Crystal record: PtHgSeTe (P4/mmm)

This crystal was derived from SnGeSeTe (P4/mmm; itself made from GeSe by substitution) by replacing Sn by Pt, then replacing Ge by Pb, then replacing Pb by Hg.

How was it computed?
We optimised the atoms and lattice with plane-wave r2SCAN in our DFT code, keeping the symmetry. For comparison we relaxed it with PBEsol (Quantum ESPRESSO) and the machine-learned potential PET-OMAD-S.

Computing times, on virtual CPUs of a shared Intel Xeon (Granite Rapids) server
Method | k-points | One run
r2SCAN (our DFT code) | 9×9×6 | 71 s on 1 CPU
r2SCAN (VASP) | 9×9×6 | not given
PBEsol (Quantum ESPRESSO) | 9×9×6 | not given
SCAN (VASP) | 9×9×6 | not given
PET-OMAD-S | n/a | under 1 s on 1 CPU
One run is the wall time to compute the 4-atom cell from scratch, at fixed geometry with those k-points, plus any analysis of its bands, orbitals and charges, which differs between methods.

A machine-learned potential finds that this structure, once disturbed, distorts and gains at least 78 meV per atom. The Fermi velocity is from interpolated bands, which at times puts it 10 to 20% too low. The density of states is a broadened average over interpolated bands, and can be 20% or more from the value at the Fermi level itself.

Where are the atoms?
{"space_group": "P4/mmm (No. 123)", "abc_angstrom": [3.966, 3.966, 5.697], "angles": [90, 90, 90], "sites": [["Hg", "1a", 0, 0, 0], ["Se", "1c", 0.5, 0.5, 0], ["Pt", "1d", 0.5, 0.5, 0.5], ["Te", "1b", 0, 0, 0.5]]}

What does the calculation predict?
Property | r2SCAN | PBEsol | PET-OMAD-S
Formation energy (eV/atom) | −0.038 | −0.010 | −0.016
Volume per atom (Å³) | 22.41 | 21.83 | 21.82
Bulk modulus (GPa) | n/a | n/a | 102
Density of states at E_F (states/eV per atom) | 0.47 | 0.50 | n/a
Mean Fermi velocity (10⁵ m/s) | 9.1 | 9.0 | n/a

It has no band gap in r2SCAN.

What is known of its stability?
At 0 K, PET-OMAD-S finds it unstable, with imaginary vibration in a supercell of 32 atoms (down to 98i cm⁻¹).